Relaxed structures: ZnS

In ZnS, one Zn atom in 16 was replaced by Si, Ni or Ge. All runs used one cell of 32 atoms, in which the atoms and the lattice relaxed.

Si substituting for Zn in ZnS (F-43m), 1 in 16, relaxed in r2SCAN:
{"group": "I-43m", "cell": {"a": 10.85}, "sites": [["S", "8c", 0.1348, 0.1348, 0.8652], ["S", "24g", 0.1235, 0.1235, 0.3744], ["Si", "2a", 0, 0, 0], ["Zn", "6b", 0, 0, 0.5], ["Zn", "24g", 0.0002, 0.2529, 0.2529]]}

Si substituting for Zn in ZnS (F-43m), 1 in 16, relaxed in PBEsol:
{"group": "I-43m", "cell": {"a": 10.782}, "sites": [["S", "8c", 0.1343, 0.1343, 0.8657], ["S", "24g", 0.1236, 0.1236, 0.3745], ["Si", "2a", 0, 0, 0], ["Zn", "6b", 0, 0, 0.5], ["Zn", "24g", 0.0004, 0.2528, 0.2528]]}

Si substituting for Zn in ZnS (F-43m), 1 in 16, relaxed in r2SCAN+rVV10:
{"group": "I-43m", "cell": {"a": 10.808}, "sites": [["S", "8c", 0.1349, 0.1349, 0.8651], ["S", "24g", 0.1235, 0.1235, 0.3744], ["Si", "2a", 0, 0, 0], ["Zn", "6b", 0, 0, 0.5], ["Zn", "24g", 0.0003, 0.2529, 0.2529]]}

Ni substituting for Zn in ZnS (F-43m), 1 in 16, spin-polarized, relaxed in r2SCAN:
{"group": "I-43m", "cell": {"a": 10.754}, "sites": [["Ni", "2a", 0, 0, 0], ["S", "8c", 0.1219, 0.1219, 0.8781], ["S", "24g", 0.125, 0.3746, 0.6254], ["Zn", "6b", 0, 0, 0.5], ["Zn", "24g", 0.0004, 0.249, 0.751]]}

Ni substituting for Zn in ZnS (F-43m), 1 in 16, spin-polarized, relaxed in PBEsol:
{"group": "I-43m", "cell": {"a": 10.681}, "sites": [["Ni", "2a", 0, 0, 0], ["S", "8c", 0.1209, 0.1209, 0.8791], ["S", "24g", 0.1251, 0.3746, 0.6254], ["Zn", "6b", 0, 0, 0.5], ["Zn", "24g", 0.0007, 0.2486, 0.7514]]}

Ni substituting for Zn in ZnS (F-43m), 1 in 16, spin-polarized, relaxed in r2SCAN+rVV10:
{"group": "I-43m", "cell": {"a": 10.712}, "sites": [["Ni", "2a", 0, 0, 0], ["S", "8c", 0.1218, 0.1218, 0.8782], ["S", "24g", 0.125, 0.3746, 0.6254], ["Zn", "6b", 0, 0, 0.5], ["Zn", "24g", 0.0004, 0.2489, 0.7511]]}

Ge substituting for Zn in ZnS (F-43m), 1 in 16, relaxed in r2SCAN:
{"group": "I-43m", "cell": {"a": 10.862}, "sites": [["Ge", "2a", 0, 0, 0], ["S", "8c", 0.1369, 0.1369, 0.8631], ["S", "24g", 0.1232, 0.1232, 0.3743], ["Zn", "6b", 0, 0, 0.5], ["Zn", "24g", 0.0002, 0.2534, 0.2534]]}

Ge substituting for Zn in ZnS (F-43m), 1 in 16, relaxed in PBEsol:
{"group": "I-43m", "cell": {"a": 10.794}, "sites": [["Ge", "2a", 0, 0, 0], ["S", "8c", 0.1368, 0.1368, 0.8632], ["S", "24g", 0.1233, 0.1233, 0.3744], ["Zn", "6b", 0, 0, 0.5], ["Zn", "24g", 0.0004, 0.2533, 0.2533]]}

Ge substituting for Zn in ZnS (F-43m), 1 in 16, relaxed in r2SCAN+rVV10:
{"group": "I-43m", "cell": {"a": 10.819}, "sites": [["Ge", "2a", 0, 0, 0], ["S", "8c", 0.137, 0.137, 0.863], ["S", "24g", 0.1232, 0.1232, 0.3743], ["Zn", "6b", 0, 0, 0.5], ["Zn", "24g", 0.0004, 0.2534, 0.2534]]}
